Hexagonal ScAgAl from first principles

This crystal was derived from ScAgGa (P-6m2) by replacing Ga by Al.

Method
Our DFT code relaxed the cell in PBEsol, with our DFT code's soft PAW datasets, plane waves to 420 eV, Gaussian smearing of 0.1 eV. A copy was also relaxed with the hybrid HSE06 (our DFT code).

Computing times, on virtual CPUs of a shared AMD EPYC server
Method | k-points | One run
PBEsol (our DFT code) | 9×9×11 | 16 s on 1 CPU
r2SCAN (our DFT code) | 9×9×11 | 24 s on 1 CPU
HSE06 (our DFT code) | 7×7×9 | 40 s on 2 CPUs
One run is the wall time to compute the 3-atom cell from scratch, at fixed geometry with those k-points, plus any analysis of its bands, orbitals and charges, which differs between methods.

The plasma energy is the unscreened one, from the bands' slopes on the Fermi surface, which was sampled on a fine grid of its own, and not on the k-mesh. It is not the plasmon's energy, which is shifted by transitions between bands. Among metals that have been measured, Drude fits to optical data mostly come within 10% of such values for simple and noble metals. They are up to about 40% lower for transition metals and their compounds, and lower still for strongly correlated ones. The mean over directions is a root mean square, and can be far from the value in any one direction: here the values in the basal plane and along c differ by a factor of up to 1.6. The resistivity is only the part that phonons cause in a perfect, ordered crystal, by the Boltzmann equation with harmonic phonons and no thermal expansion. ABINIT's is scaled to our DFT code's PBEsol plasma energy. In tests, half of 74 compounds measured 1.1 to 2 times r2SCAN's value, or 1.2 to 2.1 times PBEsol's, in part from their defects. A quarter measured more, carbides often several times as much, and a few about a third less than was computed. The mean over directions is the inverse of the mean conductivity, and is near a polycrystal's value. HSE06 tends to make a metal's bands too wide and its moments too large, so a GGA is often nearer to measurement.

Structure
The crystal is hexagonal (P-6m2). Its primitive cell in POSCAR format:
ScAgAl
1.0
4.4834 0 0
-2.2417 3.8827 0
0 0 3.1595
Sc Al Ag
1 1 1
Direct
0 0 0
0.6667 0.3333 0.5
0.3333 0.6667 0.5

Properties
Property | Method and value
Formation energy (eV/atom) | PBEsol gives −0.409, HSE06 gives −0.408
Volume per atom (Å³) | PBEsol gives 18.33, HSE06 gives 18.97
Resistivity from phonons at 300 K (mean over directions), in μΩ cm | PBEsol gives 32.0
Drude plasma energy (mean over directions), in eV | PBEsol gives 5.04

It has no band gap in PBEsol, and the states at the Fermi level are mainly Sc d and Al p. It has none in HSE06 either. In ABINIT, PBEsol gives a resistivity from phonons at 300 K (mean over directions) of 23.4 μΩ cm.

Experiment
A sample of this composition has been made, with a cell that fits P63/mmc (Radzieowski et al., 2016).

Stability
At 0 K, PBEsol finds no imaginary vibration in a supercell of 192 atoms, though r2SCAN in our DFT code finds an imaginary vibration in a supercell of 192 atoms, which may only come from too few k-points.